Crystal record: FeOs2VO8 (Cmcm)

The starting structure is that of VReO4 (P21/m), with the V on one of its sites replaced by Fe, and Re replaced by Os.

Method
VASP relaxed the atoms and the lattice in PBE+U, with PBE PAW potentials (O, V_pv, Fe_pv, Os), a 520 eV cutoff, Gaussian smearing of 0.05 eV, U = 3.25 eV on V d, U = 5.3 eV on Fe d and 4×4×4 k-points along the computed cell's own vectors. r2SCAN was run once at that geometry, with no U, from the same starting spins. The spins are collinear and spin–orbit coupling is left out, so no moment has an orbital part. An atom's moment is the part within a sphere round it, so the atoms' moments needn't add up to the cell's. In a test, such moments on V to Ni lay typically 0.2 to 0.4 μB from measured ordered moments. In a test, a search of spin orders like the one below ended with antiparallel spins for three in four known antiferromagnets, and with parallel ones for seven in eight ferromagnets.

Computing times, on virtual CPUs of a shared server
Method | k-points | Work | Runs | Total CPU time
PBE+U (VASP) | 4×4×4 | 1 cell of 24 atoms, relaxed | 12 | 13 h
r2SCAN (VASP) | 4×4×4 | 1 cell of 24 atoms, fixed geometry | 1 | 8.5 h
A total includes any relaxation, mostly from another method's geometry, and further runs for band edges, spin states, other properties or references, whose cells and meshes can differ.

In a metal, r2SCAN tends to overstate moments. The PBE+U formation energy is against the pure elements, each relaxed by the same method but with no U on V or Fe. It includes the fitted corrections of Wang et al. (2021) that the Materials Project uses: −0.687 eV for each O, −1.700 eV for each V and −2.256 eV for each Fe. In a test on known compounds, such values lay typically 0.05 eV per atom from measured enthalpies, and over 0.18 in one case of ten. It doesn't show whether the crystal is stable against other compounds.

Structure
The crystal is orthorhombic, Cmcm (No. 63), with a = 5.772 Å, b = 13.753 Å, c = 6.564 Å. These and the sites are of the conventional cell, and the computed one has 24 atoms.

Element | Site | Position | Spin moment in PBE+U (μB) | Spin moment in r2SCAN (μB)
O | 4c | 0, 0.0176, 1/4 | 0.04 | 0.01
O | 4c | 0, 0.7133, 1/4 | 0.05 | 0.05
O | 4c | 0, 0.5318, 1/4 | −0.05 | −0.07
O | 4c | 0, 0.2361, 1/4 | −0.02 | −0.07
O | 16h | 0.2556, 0.3758, 0.0461 | −0.02 | −0.02
V | 4c | 0, 0.3850, 1/4 | 1.68 | 1.46
Fe | 4c | 0, 0.1380, 3/4 | 4.17 | 3.88
Os | 8g | 0.2232, 0.1251, 1/4 | −0.52 | −0.70

Results
Property | Method and value
Net spin moment of the 24-atom cell | PBE+U gives 9.72 μB, r2SCAN gives 7.90 μB
Formation energy | PBE+U gives −1.725 eV/atom
Volume | PBE+U gives 10.86 Å³ per atom

In PBE+U the state given has antiparallel spins that don't cancel, and no gap or one of under 0.1 eV. Its spins started with sizes of 3 μB on V, 5 μB on Fe and 1 μB on Os. The crystal was first relaxed from a start with parallel spins, and two other patterns of signs were then tried at that geometry. The first state is the one given. The nearest other had antiparallel spins that cancel, and lay 40 meV per atom of Fe, Os or V above it. An order that wasn't tried may lie lower. The relaxation kept the symmetry of the atoms and their starting spins. Any distortions of under 0.02 Å were then averaged out. The crystal started in the space group P21/m and ended in Cmcm. r2SCAN reached another spin state than PBE+U did.